Relaxed structures: Ba3Cu6SiGe2

Biaxial strain was applied to Ba3Cu6SiGe2 in the (001) plane. Positive strain is tensile. Indices refer to the conventional cell of the ordered crystal (C2/m). On the hexagonal axes of the simpler crystal in which Ge and Si aren't told apart, (001) is of the type {0001}. The atoms and the rest of the lattice relaxed, so that the only stress is the imposed one.

Ba3Cu6SiGe2 (C2/m), relaxed in HSE12:
{"group": "C2/m", "cell": {"a": 7.407, "b": 12.828, "c": 6.131, "beta": 113.75}, "sites": [["Ba", "2a", 0, 0, 0], ["Ba", "4g", 0, 0.3333, 0], ["Cu", "4i", 0.1906, 0, 0.5596], ["Cu", "8j", 0.1845, 0.3354, 0.5596], ["Ge", "4h", 0, 0.1666, 0.5], ["Si", "2d", 0, 0.5, 0.5]]}

Ba3Cu6SiGe2 (C2/m), +0.75% biaxial strain in the (001) plane, relaxed in r2SCAN:
{"group": "C2/m", "cell": {"a": 7.364, "b": 12.752, "c": 6.143, "beta": 113.56}, "sites": [["Ba", "2a", 0, 0, 0], ["Ba", "4g", 0, 0.3329, 0], ["Cu", "4i", 0.1914, 0, 0.5599], ["Cu", "8j", 0.1841, 0.3358, 0.5598], ["Ge", "4h", 0, 0.1666, 0.5], ["Si", "2d", 0, 0.5, 0.5]]}

Ba3Cu6SiGe2 (C2/m), +0.75% biaxial strain in the (001) plane, relaxed in PBEsol:
{"group": "C2/m", "cell": {"a": 7.303, "b": 12.649, "c": 6.065, "beta": 113.71}, "sites": [["Ba", "2a", 0, 0, 0], ["Ba", "4g", 0, 0.3333, 0], ["Cu", "4i", 0.192, 0, 0.5627], ["Cu", "8j", 0.1853, 0.3356, 0.5627], ["Ge", "4h", 0, 0.1667, 0.5], ["Si", "2d", 0, 0.5, 0.5]]}

Ba3Cu6SiGe2 (C2/m), +0.75% biaxial strain in the (001) plane, relaxed in HSE06:
{"group": "C2/m", "cell": {"a": 7.452, "b": 12.902, "c": 6.139, "beta": 113.85}, "sites": [["Ba", "2a", 0, 0, 0], ["Ba", "4g", 0, 0.3332, 0], ["Cu", "4i", 0.1909, 0, 0.5596], ["Cu", "8j", 0.1843, 0.3355, 0.5596], ["Ge", "4h", 0, 0.1666, 0.5], ["Si", "2d", 0, 0.5, 0.5]]}

Ba3Cu6SiGe2 (C2/m), +1.5% biaxial strain in the (001) plane, relaxed in r2SCAN:
{"group": "C2/m", "cell": {"a": 7.419, "b": 12.847, "c": 6.135, "beta": 113.76}, "sites": [["Ba", "2a", 0, 0, 0], ["Ba", "4g", 0, 0.3328, 0], ["Cu", "4i", 0.1913, 0, 0.5589], ["Cu", "8j", 0.1837, 0.3359, 0.5588], ["Ge", "4h", 0, 0.1666, 0.5], ["Si", "2d", 0, 0.5, 0.5]]}

Ba3Cu6SiGe2 (C2/m), +1.5% biaxial strain in the (001) plane, relaxed in PBEsol:
{"group": "C2/m", "cell": {"a": 7.358, "b": 12.743, "c": 6.057, "beta": 113.91}, "sites": [["Ba", "2a", 0, 0, 0], ["Ba", "4g", 0, 0.3332, 0], ["Cu", "4i", 0.1918, 0, 0.5616], ["Cu", "8j", 0.1848, 0.3357, 0.5616], ["Ge", "4h", 0, 0.1667, 0.5], ["Si", "2d", 0, 0.5, 0.5]]}

Ba3Cu6SiGe2 (C2/m), +1.5% biaxial strain in the (001) plane, relaxed in HSE06:
{"group": "C2/m", "cell": {"a": 7.507, "b": 12.998, "c": 6.126, "beta": 114.12}, "sites": [["Ba", "2a", 0, 0, 0], ["Ba", "4g", 0, 0.3332, 0], ["Cu", "4i", 0.1908, 0, 0.5589], ["Cu", "8j", 0.184, 0.3356, 0.5588], ["Ge", "4h", 0, 0.1666, 0.5], ["Si", "2d", 0, 0.5, 0.5]]}

Ba3Cu6SiGe2 (C2/m), +2.25% biaxial strain in the (001) plane, relaxed in r2SCAN:
{"group": "C2/m", "cell": {"a": 7.474, "b": 12.942, "c": 6.123, "beta": 113.98}, "sites": [["Ba", "2a", 0, 0, 0], ["Ba", "4g", 0, 0.3327, 0], ["Cu", "4i", 0.1913, 0, 0.558], ["Cu", "8j", 0.1832, 0.336, 0.5579], ["Ge", "4h", 0, 0.1666, 0.5], ["Si", "2d", 0, 0.5, 0.5]]}

Ba3Cu6SiGe2 (C2/m), +2.25% biaxial strain in the (001) plane, relaxed in PBEsol:
{"group": "C2/m", "cell": {"a": 7.412, "b": 12.837, "c": 6.047, "beta": 114.11}, "sites": [["Ba", "2a", 0, 0, 0], ["Ba", "4g", 0, 0.3331, 0], ["Cu", "4i", 0.1917, 0, 0.5607], ["Cu", "8j", 0.1844, 0.3358, 0.5607], ["Ge", "4h", 0, 0.1666, 0.5], ["Si", "2d", 0, 0.5, 0.5]]}

Ba3Cu6SiGe2 (C2/m), +2.25% biaxial strain in the (001) plane, relaxed in HSE06:
{"group": "C2/m", "cell": {"a": 7.563, "b": 13.094, "c": 6.112, "beta": 114.41}, "sites": [["Ba", "2a", 0, 0, 0], ["Ba", "4g", 0, 0.3331, 0], ["Cu", "4i", 0.1909, 0, 0.5584], ["Cu", "8j", 0.1837, 0.3357, 0.5583], ["Ge", "4h", 0, 0.1666, 0.5], ["Si", "2d", 0, 0.5, 0.5]]}

Ba3Cu6SiGe2 (C2/m), +2.25% biaxial strain in the (001) plane, relaxed in HSE12:
{"group": "C2/m", "cell": {"a": 7.575, "b": 13.117, "c": 6.089, "beta": 114.59}, "sites": [["Ba", "2a", 0, 0, 0], ["Ba", "4g", 0, 0.3331, 0], ["Cu", "4i", 0.1906, 0, 0.5578], ["Cu", "8j", 0.1836, 0.3356, 0.5577], ["Ge", "4h", 0, 0.1666, 0.5], ["Si", "2d", 0, 0.5, 0.5]]}

Ba3Cu6SiGe2 (C2/m), +2.25% biaxial strain in the (001) plane, other dimensions held, relaxed in r2SCAN:
{"group": "C2/m", "cell": {"a": 7.474, "b": 12.942, "c": 6.173, "beta": 113.83}, "sites": [["Ba", "2a", 0, 0, 0], ["Ba", "4g", 0, 0.3328, 0], ["Cu", "4i", 0.1909, 0, 0.5568], ["Cu", "8j", 0.1829, 0.336, 0.5567], ["Ge", "4h", 0, 0.1666, 0.5], ["Si", "2d", 0, 0.5, 0.5]]}

Ba3Cu6SiGe2 (C2/m), +2.25% biaxial strain in the (001) plane, other dimensions held, relaxed in PBEsol:
{"group": "C2/m", "cell": {"a": 7.412, "b": 12.837, "c": 6.089, "beta": 113.91}, "sites": [["Ba", "2a", 0, 0, 0], ["Ba", "4g", 0, 0.3332, 0], ["Cu", "4i", 0.1912, 0, 0.5594], ["Cu", "8j", 0.184, 0.3357, 0.5594], ["Ge", "4h", 0, 0.1666, 0.5], ["Si", "2d", 0, 0.5, 0.5]]}

Ba3Cu6SiGe2 (C2/m), +2.25% biaxial strain in the (001) plane, other dimensions held, relaxed in HSE06:
{"group": "C2/m", "cell": {"a": 7.563, "b": 13.094, "c": 6.17, "beta": 114.12}, "sites": [["Ba", "2a", 0, 0, 0], ["Ba", "4g", 0, 0.3332, 0], ["Cu", "4i", 0.1903, 0, 0.5567], ["Cu", "8j", 0.1832, 0.3357, 0.5567], ["Ge", "4h", 0, 0.1666, 0.5], ["Si", "2d", 0, 0.5, 0.5]]}
